Relaxed structures: LaBiFe2O6

In LaBiFe2O6, every Bi atom was replaced by Sc or Sb. Each began in the structure of LaBiFe2O6, and the atoms and the lattice relaxed within its symmetry.

LaSbFe2O6 (R32), spin-polarized, unstable to distortion according to a learned potential, relaxed in PBEsol (VASP):
{"group": "R32", "cell": {"a": 5.432, "c": 12.961}, "sites": [["Fe", "6c", 0, 0, 0.2488], ["La", "3b", 0, 0, 0.5], ["O", "9d", 0, 0.4193, 0], ["O", "9e", 0, 0.5576, 0.5], ["Sb", "3a", 0, 0, 0]]}
